Relaxed structures from a DFT study of interstitial P in TeO2 (P41212)

They can include metastable forms and reference structures, such as a clean host or a free molecule. Learned potentials proposed many of the starting structures, and made any amorphous part.

A periodic cell (O32PTe16, charge +5), relaxed in DD-RSH-CAM:
49
Lattice="-9.6885 0 0 0 -9.6885 0 -4.8443 -4.8443 7.7035" pbc="T T T"
O -8.147 -6.483 0.148
Te -4.796 -9.552 0.189
Te -0.222 -0.165 0.192
O -8.23 -1.333 0.435
O -3.122 -5.893 0.565
O -3.106 -1.116 0.553
O -8.706 -8.627 1.167
O -8.812 -3.864 1.305
O -4.074 -3.498 1.399
O -4.308 -8.322 1.453
Te -2.524 -2.428 1.705
Te -7.562 -2.404 1.8
Te -2.632 -6.988 1.991
O -10.639 -10.074 2.127
O -6 -10.357 2.442
O -10.899 -5.6 2.42
Te -7.017 -7.117 2.604
O -6.124 -5.48 2.753
O -8.616 -11.462 3.179
O -3.246 -11.337 3.343
O -3.734 -6.4 3.376
O -8.529 -6.622 3.476
Te -9.627 -9.731 3.667
Te -4.98 -9.778 3.834
Te -9.854 -5.014 3.825
Te -4.925 -4.909 4.121
O -11.495 -3.692 4.126
O -6.55 -8.153 4.242
O -11.191 -8.562 4.316
O -6.596 -3.856 4.694
O -10.385 -10.956 4.903
Te -12.013 -11.874 4.994
O -5.487 -10.828 5.221
O -10.43 -6.041 5.245
O -5.386 -6.11 5.434
Te -11.81 -7.462 5.7
Te -7.113 -7.257 5.9
Te -7.227 -12.435 6.022
O -13.156 -9.094 6.234
O -8.305 -8.881 6.274
O -8.706 -13.661 6.424
O -13.572 -13.571 6.545
O -10.731 -7.943 7.14
O -5.975 -7.964 7.172
O -11.343 -13.041 7.457
O -6.234 -13.005 7.502
Te -14.371 -9.607 7.504
P -12.818 -12.809 7.647
Te -9.44 -9.457 7.637

A periodic cell (O32PTe16, charge +3), relaxed in DD-RSH-CAM:
49
Lattice="-9.6885 0 0 0 -9.6885 0 -4.8443 -4.8443 7.7035" pbc="T T T"
Te -9.43 -4.659 0.071
Te -4.589 -4.554 0.057
Te -4.535 -9.577 0.192
O -8.157 -6.073 0.641
O -3.027 -5.858 0.578
P -8.105 -9.346 0.675
O -7.895 -1.187 0.75
O -3.01 -0.977 0.723
O -4.242 -8.254 1.423
O -8.898 -3.505 1.449
O -3.986 -3.358 1.352
Te -2.358 -2.275 1.893
O -8.499 -8.715 1.964
Te -2.55 -6.986 1.957
Te -7.202 -6.762 2.081
Te -7.352 -2.415 2.177
O -6.205 -5.143 2.265
O -10.823 -10.377 2.387
O -5.981 -10.488 2.546
O -10.838 -5.599 2.484
O -3.677 -6.401 3.308
O -8.413 -6.427 3.447
O -3.299 -11.516 3.528
O -8.472 -11.437 3.473
Te -4.937 -4.878 3.766
Te -9.863 -9.841 3.865
Te -9.809 -5.051 3.931
Te -5.193 -9.666 3.986
O -11.404 -8.586 4.394
O -6.734 -8.612 4.374
O -11.535 -3.854 4.355
O -6.681 -3.558 4.446
O -5.774 -6.185 4.76
O -10.61 -11.091 5.11
Te -12.228 -12.116 5.231
O -5.576 -10.906 5.31
O -10.326 -6.21 5.269
O -4.17 -4.353 5.648
Te -7.227 -12.095 5.766
Te -11.869 -7.466 5.806
Te -7.175 -7.407 5.763
O -8.37 -8.953 6.311
O -13.146 -9.036 6.384
O -8.485 -13.667 6.457
O -5.936 -7.824 7.058
Te -5.309 -4.752 7.068
O -6.036 -12.687 7.174
O -10.765 -7.938 7.219
O -11.877 -13.51 7.612

A periodic cell (O32PTe16, charge +2, net moment 1 μB), relaxed in DD-RSH-CAM:
49
Lattice="-9.6885 0 0 0 -9.6885 0 -4.8443 -4.8443 7.7035" pbc="T T T"
Te -9.579 -4.655 0.013
Te -9.655 -9.664 0.125
O -3.034 -5.989 0.312
O -8.222 -6.079 0.396
O -8.119 -1.17 0.561
O -3.224 -1.188 0.584
O -4.026 -8.394 1.302
O -8.942 -3.648 1.437
O -4.17 -3.625 1.367
O -9.339 -8.389 1.608
Te -2.389 -7.16 1.583
Te -7.757 -7.313 1.711
O -5.787 -5.864 1.792
Te -7.507 -2.293 1.913
Te -2.629 -2.348 1.875
O -10.901 -5.598 2.338
O -6.188 -10.326 2.428
O -11.098 -10.479 2.521
O -3.572 -6.464 2.979
P -5.108 -6.333 3.031
O -8.395 -6.428 3.205
O -3.832 -11.561 3.292
O -8.596 -11.449 3.289
Te -4.929 -10.043 3.741
O -5.743 -7.498 3.674
Te -9.96 -9.923 3.848
Te -9.851 -5.128 3.801
O -6.712 -3.688 4.415
O -11.539 -8.759 4.455
Te -4.932 -4.404 4.543
O -11.517 -3.959 4.582
O -10.299 -6.396 5.073
O -10.344 -11.129 5.205
O -5.769 -10.903 5.152
Te -11.936 -7.483 5.739
Te -11.87 -12.308 5.803
Te -7.347 -12.195 5.8
O -5.298 -5.649 5.879
Te -7.14 -7.365 5.992
O -13.382 -8.853 6.341
O -8.407 -8.808 6.287
O -8.469 -4.163 6.252
O -13.272 -13.613 6.805
O -10.75 -12.747 7.211
O -6.21 -12.736 7.159
O -10.89 -7.991 7.187
O -6.139 -7.777 7.501
Te -9.545 -9.497 7.645
Te -9.565 -14.321 7.677
